Relaxed structures: Ag2Cu7

Films of Ag2Cu7 with (110) faces were cut to different thicknesses. Each has the bulk's composition, and bare surfaces. The in-plane lattice was held at the bulk's, and all atoms relaxed.

The (110) surface of Ag2Cu7 (Immm), 4.2 Å film, relaxed in r2SCAN:
18
Lattice="4.2896 0 0 -2.1448 12.805 0 0 0 15.1005" pbc="T T F"
Cu 1.727 0 6.527
Cu 3.865 1.276 6.533
Cu 1.707 2.561 6.518
Ag 1.589 5.439 6.467
Ag -0.556 7.366 6.467
Cu -0.438 10.244 6.518
Cu 1.72 11.529 6.533
Cu -0.478 3.826 6.582
Cu 1.667 8.979 6.582
Cu 1.16 3.826 8.518
Cu -0.985 8.979 8.518
Cu 3.245 0 8.574
Cu 1.107 1.276 8.567
Cu 3.265 2.561 8.583
Ag -0.907 5.439 8.634
Ag 1.238 7.366 8.634
Cu 1.12 10.244 8.583
Cu -1.038 11.529 8.567

The (110) surface of Ag2Cu7 (Immm), 4.2 Å film, relaxed in PBEsol:
18
Lattice="4.3139 0 0 -2.157 12.5091 0 0 0 15.1005" pbc="T T F"
Ag 1.64 5.349 6.449
Ag -0.517 7.16 6.449
Cu 1.751 0 6.535
Cu 3.902 1.269 6.538
Cu 1.734 2.545 6.529
Cu -0.423 9.964 6.529
Cu 1.746 11.241 6.538
Cu -0.457 3.806 6.575
Cu 1.7 8.703 6.575
Cu 1.144 3.806 8.526
Cu -1.013 8.703 8.526
Cu 3.249 0 8.566
Cu 1.098 1.269 8.562
Cu 3.266 2.545 8.572
Cu 1.109 9.964 8.572
Cu -1.059 11.241 8.562
Ag 3.36 5.349 8.651
Ag 1.203 7.16 8.651

The (110) surface of Ag2Cu7 (Immm), 6.3 Å film, relaxed in r2SCAN:
27
Lattice="4.2896 0 0 -2.1448 12.805 0 0 0 17.201" pbc="T T F"
Ag 1.604 5.413 6.419
Ag -0.541 7.392 6.419
Cu 1.762 0 6.563
Cu 3.901 1.284 6.562
Cu 1.735 2.571 6.573
Cu -0.442 3.808 6.583
Cu 1.703 8.997 6.583
Cu -0.41 10.234 6.573
Cu 1.756 11.521 6.562
Cu 3.315 0 8.601
Cu 1.17 1.286 8.601
Cu 3.315 2.573 8.601
Cu 1.17 3.881 8.601
Ag 3.315 5.485 8.601
Ag 1.17 7.32 8.601
Cu -0.975 8.924 8.601
Cu 1.17 10.232 8.601
Cu -0.975 11.519 8.601
Cu 0.577 0 10.638
Cu 2.729 1.284 10.639
Cu 0.605 2.571 10.628
Cu 2.782 3.808 10.618
Cu 0.637 8.997 10.618
Cu -1.54 10.234 10.628
Cu 0.584 11.521 10.639
Ag 0.736 5.413 10.782
Ag 2.881 7.392 10.782

The (110) surface of Ag2Cu7 (Immm), 6.3 Å film, relaxed in PBEsol:
27
Lattice="4.3139 0 0 -2.157 12.5091 0 0 0 17.201" pbc="T T F"
Ag 1.674 5.322 6.406
Ag -0.483 7.187 6.406
Cu 1.813 0 6.57
Cu 3.964 1.272 6.569
Cu 1.787 2.547 6.577
Cu -0.401 3.779 6.575
Cu 1.756 8.73 6.575
Cu -0.37 9.962 6.577
Cu 1.807 11.238 6.569
Cu 3.333 0 8.601
Cu 1.176 1.276 8.601
Cu 3.333 2.553 8.601
Cu 1.176 3.847 8.601
Ag 3.333 5.384 8.601
Ag 1.176 7.125 8.601
Cu -0.98 8.663 8.601
Cu 1.176 9.956 8.601
Cu -0.98 11.233 8.601
Cu 0.54 0 10.631
Cu 2.703 1.272 10.632
Cu 0.566 2.547 10.624
Cu 2.754 3.779 10.626
Cu 0.597 8.73 10.626
Cu -1.591 9.962 10.624
Cu 0.546 11.238 10.632
Ag 0.679 5.322 10.795
Ag 2.836 7.187 10.795
